Relaxed structures: TiRhAs

In TiRhAs, a fraction x of the As atoms was replaced by P. Every composition used one cell of 12 atoms with 4 of these sites, and the atoms and the lattice relaxed.

TiRhAs (F-43m), relaxed in HSE06 (VASP):
{"group": "F-43m", "cell": {"a": 5.824}, "sites": [["As", "4b", 0, 0, 0.5], ["Rh", "4c", 0.25, 0.25, 0.25], ["Ti", "4a", 0, 0, 0]]}

TiRhAs (F-43m), relaxed in PBEsol (Quantum ESPRESSO):
{"group": "F-43m", "cell": {"a": 5.828}, "sites": [["As", "4b", 0, 0, 0.5], ["Rh", "4c", 0.25, 0.25, 0.25], ["Ti", "4a", 0, 0, 0]]}

TiRhAs (F-43m), relaxed in vdW-DF3-opt2 (Quantum ESPRESSO):
{"group": "F-43m", "cell": {"a": 5.866}, "sites": [["As", "4b", 0, 0, 0.5], ["Rh", "4c", 0.25, 0.25, 0.25], ["Ti", "4a", 0, 0, 0]]}

TiRhAs (F-43m), relaxed in LDA (VASP):
{"group": "F-43m", "cell": {"a": 5.788}, "sites": [["As", "4b", 0, 0, 0.5], ["Rh", "4c", 0.25, 0.25, 0.25], ["Ti", "4a", 0, 0, 0]]}

TiRhAs (F-43m), relaxed in TPSS (VASP):
{"group": "F-43m", "cell": {"a": 5.866}, "sites": [["As", "4b", 0, 0, 0.5], ["Rh", "4c", 0.25, 0.25, 0.25], ["Ti", "4a", 0, 0, 0]]}

Ti4Rh4As3P (P-43m), relaxed in PBEsol (Quantum ESPRESSO):
{"group": "P-43m", "cell": {"a": 5.794}, "sites": [["As", "3d", 0, 0, 0.5], ["P", "1b", 0.5, 0.5, 0.5], ["Rh", "4e", 0.2541, 0.2541, 0.2541], ["Ti", "1a", 0, 0, 0], ["Ti", "3c", 0, 0.5, 0.5]]}

Ti4Rh4As3P (P-43m), relaxed in r2SCAN (VASP):
{"group": "P-43m", "cell": {"a": 5.827}, "sites": [["As", "3d", 0, 0, 0.5], ["P", "1b", 0.5, 0.5, 0.5], ["Rh", "4e", 0.2538, 0.2538, 0.2538], ["Ti", "1a", 0, 0, 0], ["Ti", "3c", 0, 0.5, 0.5]]}

Ti4Rh4As3P (P-43m), relaxed in vdW-DF3-opt2 (Quantum ESPRESSO):
{"group": "P-43m", "cell": {"a": 5.831}, "sites": [["As", "3d", 0, 0, 0.5], ["P", "1b", 0.5, 0.5, 0.5], ["Rh", "4e", 0.2542, 0.2542, 0.2542], ["Ti", "1a", 0, 0, 0], ["Ti", "3c", 0, 0.5, 0.5]]}

Ti4Rh4As3P (P-43m), relaxed in TPSS (VASP):
{"group": "P-43m", "cell": {"a": 5.833}, "sites": [["As", "3d", 0, 0, 0.5], ["P", "1b", 0.5, 0.5, 0.5], ["Rh", "4e", 0.2538, 0.2538, 0.2538], ["Ti", "1a", 0, 0, 0], ["Ti", "3c", 0, 0.5, 0.5]]}

Ti2Rh2AsP (P-4m2), relaxed in HSE06 (VASP):
{"group": "P-4m2", "cell": {"a": 4.07, "c": 5.765}, "sites": [["As", "1b", 0.5, 0.5, 0], ["P", "1d", 0, 0, 0.5], ["Rh", "2g", 0, 0.5, 0.7432], ["Ti", "1a", 0, 0, 0], ["Ti", "1c", 0.5, 0.5, 0.5]]}

Ti2Rh2AsP (P-4m2), relaxed in PBEsol (Quantum ESPRESSO):
{"group": "P-4m2", "cell": {"a": 4.07, "c": 5.768}, "sites": [["As", "1b", 0.5, 0.5, 0], ["P", "1d", 0, 0, 0.5], ["Rh", "2g", 0, 0.5, 0.7422], ["Ti", "1a", 0, 0, 0], ["Ti", "1c", 0.5, 0.5, 0.5]]}

Ti2Rh2AsP (P-4m2), relaxed in vdW-DF3-opt2 (Quantum ESPRESSO):
{"group": "P-4m2", "cell": {"a": 4.096, "c": 5.805}, "sites": [["As", "1b", 0.5, 0.5, 0], ["P", "1d", 0, 0, 0.5], ["Rh", "2g", 0, 0.5, 0.7422], ["Ti", "1a", 0, 0, 0], ["Ti", "1c", 0.5, 0.5, 0.5]]}

Ti2Rh2AsP (P-4m2), relaxed in LDA (VASP):
{"group": "P-4m2", "cell": {"a": 4.045, "c": 5.731}, "sites": [["As", "1b", 0.5, 0.5, 0], ["P", "1d", 0, 0, 0.5], ["Rh", "2g", 0, 0.5, 0.7426], ["Ti", "1a", 0, 0, 0], ["Ti", "1c", 0.5, 0.5, 0.5]]}

Ti2Rh2AsP (P-4m2), relaxed in TPSS (VASP):
{"group": "P-4m2", "cell": {"a": 4.098, "c": 5.807}, "sites": [["As", "1b", 0.5, 0.5, 0], ["P", "1d", 0, 0, 0.5], ["Rh", "2g", 0, 0.5, 0.7428], ["Ti", "1a", 0, 0, 0], ["Ti", "1c", 0.5, 0.5, 0.5]]}

Ti4Rh4AsP3 (P-43m), relaxed in PBEsol (Quantum ESPRESSO):
{"group": "P-43m", "cell": {"a": 5.726}, "sites": [["As", "1a", 0, 0, 0], ["P", "3c", 0, 0.5, 0.5], ["Rh", "4e", 0.2537, 0.2537, 0.7463], ["Ti", "1b", 0.5, 0.5, 0.5], ["Ti", "3d", 0, 0, 0.5]]}

Ti4Rh4AsP3 (P-43m), relaxed in r2SCAN (VASP):
{"group": "P-43m", "cell": {"a": 5.762}, "sites": [["As", "1a", 0, 0, 0], ["P", "3c", 0, 0.5, 0.5], ["Rh", "4e", 0.2535, 0.2535, 0.7465], ["Ti", "1b", 0.5, 0.5, 0.5], ["Ti", "3d", 0, 0, 0.5]]}

Ti4Rh4AsP3 (P-43m), relaxed in vdW-DF3-opt2 (Quantum ESPRESSO):
{"group": "P-43m", "cell": {"a": 5.762}, "sites": [["As", "1a", 0, 0, 0], ["P", "3c", 0, 0.5, 0.5], ["Rh", "4e", 0.2537, 0.2537, 0.7463], ["Ti", "1b", 0.5, 0.5, 0.5], ["Ti", "3d", 0, 0, 0.5]]}

Ti4Rh4AsP3 (P-43m), relaxed in TPSS (VASP):
{"group": "P-43m", "cell": {"a": 5.766}, "sites": [["As", "1a", 0, 0, 0], ["P", "3c", 0, 0.5, 0.5], ["Rh", "4e", 0.2534, 0.2534, 0.7466], ["Ti", "1b", 0.5, 0.5, 0.5], ["Ti", "3d", 0, 0, 0.5]]}

TiRhP (F-43m), relaxed in HSE06 (VASP):
{"group": "F-43m", "cell": {"a": 5.694}, "sites": [["P", "4b", 0, 0, 0.5], ["Rh", "4c", 0.25, 0.25, 0.25], ["Ti", "4a", 0, 0, 0]]}

TiRhP (F-43m), relaxed in PBEsol (Quantum ESPRESSO):
{"group": "F-43m", "cell": {"a": 5.692}, "sites": [["P", "4b", 0, 0, 0.5], ["Rh", "4c", 0.25, 0.25, 0.25], ["Ti", "4a", 0, 0, 0]]}

TiRhP (F-43m), relaxed in vdW-DF3-opt2 (Quantum ESPRESSO):
{"group": "F-43m", "cell": {"a": 5.727}, "sites": [["P", "4b", 0, 0, 0.5], ["Rh", "4c", 0.25, 0.25, 0.25], ["Ti", "4a", 0, 0, 0]]}

TiRhP (F-43m), relaxed in TPSS (VASP):
{"group": "F-43m", "cell": {"a": 5.733}, "sites": [["P", "4b", 0, 0, 0.5], ["Rh", "4c", 0.25, 0.25, 0.25], ["Ti", "4a", 0, 0, 0]]}
